Computed properties of HfTiPt2Se6Te2 (P1)

This crystal was modelled from TiPtSe3Te (Cm; itself made from PtSe2 by substitution) by replacing 50% of the Ti by Hf in an ordered pattern.

Our DFT code relaxed the cell in r2SCAN+D3(BJ), with our DFT code's soft PAW datasets, plane waves to 500 eV, Gaussian smearing of 0.1 eV. That geometry also served for MGGAC (VASP). A copy was also relaxed with rVV10 (our DFT code).

Computing times, on virtual CPUs of a shared AMD EPYC server
Method | k-points | One run
r2SCAN+D3(BJ) (our DFT code) | 5×5×5 | 3.4 min on 2 CPUs
r2SCAN+D3(BJ) (VASP) | 5×5×5 | not given
rVV10 (our DFT code) | 5×5×5 | 2.6 min on 2 CPUs
r2SCAN (our DFT code) | 5×5×5 | 2 min on 2 CPUs
MGGAC (VASP) | 5×5×5 | not given
HSE06+D3(BJ) (our DFT code) | 5×5×5 | 4.2 min on 8 CPUs
PBEsol+DMFT (w2dynamics) | 6×6×6 | not given
One run is the wall time to compute the 12-atom cell from scratch, at fixed geometry with those k-points, plus any analysis of its bands, orbitals and charges, which differs between methods. DMFT's k-points and times are for primitive cells, which can have fewer atoms, and one run covers its bands and all the iterations of its loop.

MGGAC is a meta-GGA whose exchange comes from a model hole and depends on the kinetic energy density alone. The density of states is a broadened average over interpolated bands, and can be 20% or more from the value at the Fermi level itself. A review of the runs doubts the density of states from r2SCAN+D3(BJ) (our DFT code), r2SCAN (our DFT code) and MGGAC (VASP), as the average over energy may be far from the value at the Fermi level itself, and can even change the other way.

The crystal is triclinic (P1). Its primitive cell in POSCAR format:
HfTiPt2Se6Te2
1.0
-7.0499 -1.8496 -0.3708
4.0625 -1.8445 5.8184
-2.9848 3.6946 5.4493
Hf Ti Se Te Pt
1 1 6 2 2
Direct
0.99 0.9601 0.4751
0.4871 0.4627 0.9749
0.7984 0.5213 0.6791
0.3168 0.0409 0.1601
0.2791 0.0761 0.6779
0.7701 0.5758 0.1732
0.7022 0.9576 0.3296
0.2115 0.4594 0.8347
0.2178 0.4613 0.3296
0.7084 0.9509 0.8395
0.0096 0.0174 0.0129
0.5091 0.5167 0.5133

Its r2SCAN+D3(BJ) energy of mixing from TiPtSe3Te and HfPtSe3Te in the Cm structure is +4 meV/atom.

Property | Method and value
Formation energy (eV/atom) | r2SCAN+D3(BJ) gives −0.786, rVV10 gives −0.636
Volume per atom (Å³) | r2SCAN+D3(BJ) gives 24.33, rVV10 gives 25.06
Density of states within 0.4 eV of E_F (states/eV per atom) | r2SCAN+D3(BJ) gives 0.23, rVV10 gives 0.31, MGGAC gives 0.16

It has no band gap in r2SCAN+D3(BJ), and the states at the Fermi level are mainly Se p, Te p and Pt d. Dynamical mean-field theory (PBEsol+DMFT in w2dynamics; U = 3.7 eV and J = 0.57 eV on Ti d; a static U of 3 eV on Se p and 2 eV on Te p) describes the paramagnet at 600 K. Such results depend on U and J, and some true Mott insulators stay metals. The paramagnet is a Fermi liquid. It has a mass enhancement of 1.0 and no large unscreened d moment.